Relaxed structures: Na4OI2

In Na4OI2, one I atom in 10 was replaced by Se or Te. All runs used one cell of 35 atoms, in which the atoms and the lattice relaxed.

Na4OI2 (I4/mmm), relaxed in r2SCAN:
{"group": "I4/mmm", "cell": {"a": 4.642, "c": 15.937}, "sites": [["I", "4e", 0, 0, 0.3479], ["Na", "4c", 0, 0.5, 0], ["Na", "4e", 0, 0, 0.142], ["O", "2a", 0, 0, 0]]}

Se substituting for I in Na4OI2 (I4/mmm), 1 in 10, spin-polarized, relaxed in r2SCAN:
{"group": "I4", "cell": {"a": 10.359, "c": 15.753}, "sites": [["I", "2a", 0, 0, 0.2542], ["I", "8c", 0.097, 0.3002, 0.4485], ["I", "8c", 0.0999, 0.3017, 0.7497], ["Na", "2a", 0, 0, 0.4585], ["Na", "2a", 0, 0, 0.7541], ["Na", "4b", 0, 0.5, 0.0949], ["Na", "8c", 0.0947, 0.279, 0.9545], ["Na", "8c", 0.0964, 0.8064, 0.0972], ["Na", "8c", 0.0992, 0.2997, 0.2441], ["Na", "8c", 0.1018, 0.8017, 0.6001], ["O", "2a", 0, 0, 0.6034], ["O", "8c", 0.1005, 0.3002, 0.0999], ["Se", "2a", 0, 0, 0.9641]]}

Se substituting for I in Na4OI2 (I4/mmm), 1 in 10, spin-polarized, relaxed in PBEsol:
{"group": "I4", "cell": {"a": 10.33, "c": 15.681}, "sites": [["I", "2a", 0, 0, 0.2552], ["I", "8c", 0.0969, 0.2998, 0.4478], ["I", "8c", 0.0996, 0.3021, 0.7506], ["Na", "2a", 0, 0, 0.458], ["Na", "2a", 0, 0, 0.7554], ["Na", "4b", 0, 0.5, 0.0949], ["Na", "8c", 0.0951, 0.2795, 0.9538], ["Na", "8c", 0.0965, 0.806, 0.0972], ["Na", "8c", 0.0993, 0.2995, 0.2446], ["Na", "8c", 0.102, 0.8014, 0.6002], ["O", "2a", 0, 0, 0.6039], ["O", "8c", 0.1006, 0.3, 0.0998], ["Se", "2a", 0, 0, 0.9618]]}

Te substituting for I in Na4OI2 (I4/mmm), 1 in 10, spin-polarized, relaxed in r2SCAN:
{"group": "I4", "cell": {"a": 10.407, "c": 15.849}, "sites": [["I", "2a", 0, 0, 0.2536], ["I", "8c", 0.096, 0.2997, 0.4488], ["I", "8c", 0.1001, 0.3029, 0.7493], ["Na", "2a", 0, 0, 0.4587], ["Na", "2a", 0, 0, 0.7485], ["Na", "4b", 0, 0.5, 0.0977], ["Na", "8c", 0.0979, 0.8029, 0.0982], ["Na", "8c", 0.0989, 0.2919, 0.9557], ["Na", "8c", 0.1003, 0.2993, 0.2439], ["Na", "8c", 0.101, 0.8021, 0.6005], ["O", "2a", 0, 0, 0.6023], ["O", "8c", 0.1012, 0.301, 0.1004], ["Te", "2a", 0, 0, 0.9544]]}

Te substituting for I in Na4OI2 (I4/mmm), 1 in 10, spin-polarized, relaxed in PBEsol:
{"group": "I4", "cell": {"a": 10.368, "c": 15.789}, "sites": [["I", "2a", 0, 0, 0.2546], ["I", "8c", 0.0962, 0.2996, 0.4479], ["I", "8c", 0.0999, 0.3027, 0.7504], ["Na", "2a", 0, 0, 0.4579], ["Na", "2a", 0, 0, 0.7484], ["Na", "4b", 0, 0.5, 0.0977], ["Na", "8c", 0.0981, 0.8025, 0.0984], ["Na", "8c", 0.0989, 0.292, 0.9553], ["Na", "8c", 0.1001, 0.2991, 0.2444], ["Na", "8c", 0.1011, 0.8018, 0.6003], ["O", "2a", 0, 0, 0.6021], ["O", "8c", 0.101, 0.3008, 0.1004], ["Te", "2a", 0, 0, 0.9528]]}
